Relaxed structures: PtGe2

Biaxial strain was applied to PtGe2 in the (001) plane. Positive strain is tensile. The atoms and the rest of the lattice relaxed, so that the only stress is the imposed one.

PtGe2 (Pnnm), -2% biaxial strain in the (001) plane, relaxed in r2SCAN (VASP):
{"group": "Pnnm", "cell": {"a": 5.646, "b": 6.091, "c": 3.093}, "sites": [["Ge", "4g", 0.1748, 0.6243, 0], ["Pt", "2a", 0, 0, 0]]}

PtGe2 (Pnnm), -2% biaxial strain in the (001) plane, relaxed in PBEsol (Quantum ESPRESSO):
{"group": "Pnnm", "cell": {"a": 5.656, "b": 6.079, "c": 3.011}, "sites": [["Ge", "4g", 0.1717, 0.6263, 0], ["Pt", "2a", 0, 0, 0]]}

PtGe2 (Pnnm), -1% biaxial strain in the (001) plane, relaxed in r2SCAN (VASP):
{"group": "Pnnm", "cell": {"a": 5.704, "b": 6.153, "c": 3.025}, "sites": [["Ge", "4g", 0.1714, 0.6253, 0], ["Pt", "2a", 0, 0, 0]]}

PtGe2 (Pnnm), -1% biaxial strain in the (001) plane, relaxed in PBEsol (Quantum ESPRESSO):
{"group": "Pnnm", "cell": {"a": 5.713, "b": 6.141, "c": 2.955}, "sites": [["Ge", "4g", 0.1689, 0.6274, 0], ["Pt", "2a", 0, 0, 0]]}

PtGe2 (Pnnm), +1% biaxial strain in the (001) plane, relaxed in r2SCAN (VASP):
{"group": "Pnnm", "cell": {"a": 5.819, "b": 6.277, "c": 2.929}, "sites": [["Ge", "4g", 0.1668, 0.6274, 0], ["Pt", "2a", 0, 0, 0]]}

PtGe2 (Pnnm), +1% biaxial strain in the (001) plane, relaxed in PBEsol (Quantum ESPRESSO):
{"group": "Pnnm", "cell": {"a": 5.829, "b": 6.265, "c": 2.88}, "sites": [["Ge", "4g", 0.1652, 0.6292, 0], ["Pt", "2a", 0, 0, 0]]}

PtGe2 (Pnnm), +2% biaxial strain in the (001) plane, relaxed in r2SCAN (VASP):
{"group": "Pnnm", "cell": {"a": 5.877, "b": 6.339, "c": 2.897}, "sites": [["Ge", "4g", 0.1653, 0.6281, 0], ["Pt", "2a", 0, 0, 0]]}

PtGe2 (Pnnm), +2% biaxial strain in the (001) plane, relaxed in PBEsol (Quantum ESPRESSO):
{"group": "Pnnm", "cell": {"a": 5.886, "b": 6.327, "c": 2.856}, "sites": [["Ge", "4g", 0.1642, 0.6298, 0], ["Pt", "2a", 0, 0, 0]]}

PtGe2 (Pnnm), +2% biaxial strain in the (001) plane, other dimensions held, relaxed in r2SCAN (VASP):
{"group": "Pnnm", "cell": {"a": 5.877, "b": 6.339, "c": 2.971}, "sites": [["Ge", "4g", 0.1689, 0.627, 0], ["Pt", "2a", 0, 0, 0]]}

PtGe2 (Pnnm), +2% biaxial strain in the (001) plane, other dimensions held, relaxed in PBEsol (Quantum ESPRESSO):
{"group": "Pnnm", "cell": {"a": 5.886, "b": 6.327, "c": 2.913}, "sites": [["Ge", "4g", 0.1668, 0.6292, 0], ["Pt", "2a", 0, 0, 0]]}
